Relaxed structures: CaSb2

The outermost plane of Ca on both faces of a (010) film of CaSb2 was replaced by Cd, Ba or La. The film has 12 atoms in its cell. They relaxed, at the in-plane lattice that an earlier step gave it.

A (010) film of CaSb2, about 9 Å thick, with Cd for the outermost Ca, relaxed in PBE (VASP):
12
Lattice="8.8568 -0.0045 0 -1.1828 4.5196 0 0 0 19.6275" pbc="T T F"
Cd 5.562 1.799 6.251
Sb -0.387 1.58 6.412
Sb 3.371 3.598 6.388
Sb 7.614 3.77 8.236
Ca 1.821 2.111 8.715
Sb 4.452 4.455 8.906
Sb 3.222 0.06 10.722
Ca 5.853 2.404 10.913
Sb 0.06 0.745 11.392
Sb 4.303 0.917 13.239
Sb 8.061 2.935 13.215
Cd 2.112 2.716 13.376

A (010) film of CaSb2, about 9 Å thick, with Ba for the outermost Ca, relaxed in PBE (VASP):
12
Lattice="8.8568 -0.0045 0 -1.1828 4.5196 0 0 0 19.6275" pbc="T T F"
Ba 5.445 2.696 6.095
Sb 2.413 4.311 6.551
Sb -0.227 1.138 6.753
Sb 7.908 3.37 8.603
Sb 5.401 0.255 8.71
Ca 2.183 1.821 8.674
Sb 2.272 4.26 10.918
Sb -0.234 1.145 11.024
Ca 5.491 2.694 10.954
Sb 7.901 3.377 12.874
Sb 5.261 0.204 13.076
Ba 2.229 1.819 13.532

A (010) film of CaSb2, about 9 Å thick, with La for the outermost Ca, relaxed in PBE (VASP):
12
Lattice="8.8568 -0.0045 0 -1.1828 4.5196 0 0 0 19.6275" pbc="T T F"
Sb 2.673 4.376 6.485
Sb 8.53 1.106 6.704
La 5.456 2.692 6.681
Ca 2.141 1.803 8.549
Sb 7.956 3.377 8.584
Sb 5.496 0.288 8.822
Sb 2.178 4.227 10.805
Sb -0.282 1.138 11.043
Ca 5.533 2.712 11.079
La 2.218 1.823 12.947
Sb -0.856 3.41 12.924
Sb 5.001 0.14 13.142
